Crystal record: Ga6N3As2Sb (Cm)

The starting structure is that of GaAs (F-43m), with 1/2 of the As replaced by N and 1/6 of the As replaced by Sb in one ordered arrangement.

Method
We optimised the atoms and lattice with plane-wave r2SCAN in VASP, keeping the symmetry. For comparison we relaxed it with PBEsol (VASP) and the machine-learned potential PET-MAD-S 1.6.

Computing times, on virtual CPUs of a shared Intel Xeon server
Method | k-points | One run
r2SCAN (VASP) | 8×8×8 | 3.7 min on 16 CPUs
PBEsol (VASP) | 8×8×8 | 3.3 min on 12 CPUs
PET-MAD-S 1.6 | n/a | under 1 s on 1 CPU
One run is the wall time to compute the 12-atom cell from scratch, at fixed geometry with those k-points, plus any analysis of its bands, orbitals and charges, which differs between methods.

The density of states is a broadened average over interpolated bands, and can be 20% or more from the value at the Fermi level itself.

Properties
Property | r2SCAN | PBEsol | PET-MAD-S 1.6
Formation energy (eV/atom) | −0.194 | −0.139 | −0.183
Volume per atom (Å³) | 17.27 | 17.11 | 17.20
Bulk modulus (GPa) | n/a | n/a | 95
Density of states within 0.4 eV of E_F (states/eV per atom) | 0.08 | 0.09 | n/a

It has no band gap in r2SCAN.

Stability
At 0 K, PET-MAD-S 1.6 finds no imaginary vibration in a supercell of 48 atoms.

Structure
The crystal is monoclinic (Cm). Its primitive cell in extended XYZ format, in Å:
12
Lattice="0 -3.6147 0 -6.0423 1.8073 -0.0173 -1.6752 1.8073 -9.4912" pbc="T T T"
N -3.757 -1.807 -0.673
N -1.156 0 -1.974
N -1.703 -1.807 -4.835
Ga -5.808 -1.807 -0.424
Ga -0.862 -1.807 -3.006
Ga -3.625 -1.807 -4.635
Ga -1.371 0 -5.839
Ga -4.499 0 -8.49
Ga -3.105 0 -1.467
As -4.493 0 -3.404
As -2.101 0 -8.402
Sb -5.014 1.807 -6.761